Relaxed structures: ZrPtSe4

Hydrostatic pressure was applied to ZrPtSe4. The atoms and the lattice relaxed at each pressure.

ZrPtSe4 (P2/m), at 0.5 GPa, relaxed in r2SCAN+D3(BJ) (VASP):
{"group": "P2/m", "cell": {"a": 6.0, "b": 3.754, "c": 6.139, "beta": 92.34}, "sites": [["Pt", "1f", 0, 0.5, 0.5], ["Se", "2m", 0.2477, 0, 0.6482], ["Se", "2n", 0.2668, 0.5, 0.183], ["Zr", "1a", 0, 0, 0]]}

ZrPtSe4 (P2/m), at 0.5 GPa, relaxed in rev-vdW-DF2 (VASP):
{"group": "P2/m", "cell": {"a": 5.97, "b": 3.765, "c": 6.078, "beta": 92.78}, "sites": [["Pt", "1f", 0, 0.5, 0.5], ["Se", "2m", 0.2548, 0, 0.6495], ["Se", "2n", 0.2742, 0.5, 0.1812], ["Zr", "1a", 0, 0, 0]]}

ZrPtSe4 (P2/m), at 1 GPa, relaxed in r2SCAN+D3(BJ) (VASP):
{"group": "P2/m", "cell": {"a": 5.95, "b": 3.748, "c": 6.117, "beta": 92.48}, "sites": [["Pt", "1f", 0, 0.5, 0.5], ["Se", "2m", 0.2501, 0, 0.6487], ["Se", "2n", 0.2695, 0.5, 0.1831], ["Zr", "1a", 0, 0, 0]]}

ZrPtSe4 (P2/m), at 1 GPa, relaxed in rev-vdW-DF2 (VASP):
{"group": "P2/m", "cell": {"a": 5.922, "b": 3.76, "c": 6.055, "beta": 92.91}, "sites": [["Pt", "1f", 0, 0.5, 0.5], ["Se", "2m", 0.2572, 0, 0.65], ["Se", "2n", 0.2771, 0.5, 0.1811], ["Zr", "1a", 0, 0, 0]]}

ZrPtSe4 (P2/m), at 1.5 GPa, relaxed in r2SCAN+D3(BJ) (VASP):
{"group": "P2/m", "cell": {"a": 5.907, "b": 3.743, "c": 6.097, "beta": 92.6}, "sites": [["Pt", "1f", 0, 0.5, 0.5], ["Se", "2m", 0.2522, 0, 0.6492], ["Se", "2n", 0.272, 0.5, 0.1832], ["Zr", "1a", 0, 0, 0]]}

ZrPtSe4 (P2/m), at 1.5 GPa, relaxed in rev-vdW-DF2 (VASP):
{"group": "P2/m", "cell": {"a": 5.882, "b": 3.755, "c": 6.033, "beta": 93.01}, "sites": [["Pt", "1f", 0, 0.5, 0.5], ["Se", "2m", 0.2593, 0, 0.6504], ["Se", "2n", 0.2796, 0.5, 0.1809], ["Zr", "1a", 0, 0, 0]]}

ZrPtSe4 (P2/m), at 2 GPa, relaxed in r2SCAN+D3(BJ) (VASP):
{"group": "P2/m", "cell": {"a": 5.869, "b": 3.739, "c": 6.078, "beta": 92.71}, "sites": [["Pt", "1f", 0, 0.5, 0.5], ["Se", "2m", 0.2541, 0, 0.6495], ["Se", "2n", 0.2742, 0.5, 0.1831], ["Zr", "1a", 0, 0, 0]]}

ZrPtSe4 (P2/m), at 2 GPa, relaxed in rev-vdW-DF2 (VASP):
{"group": "P2/m", "cell": {"a": 5.847, "b": 3.749, "c": 6.012, "beta": 93.1}, "sites": [["Pt", "1f", 0, 0.5, 0.5], ["Se", "2m", 0.2612, 0, 0.6507], ["Se", "2n", 0.2819, 0.5, 0.1806], ["Zr", "1a", 0, 0, 0]]}
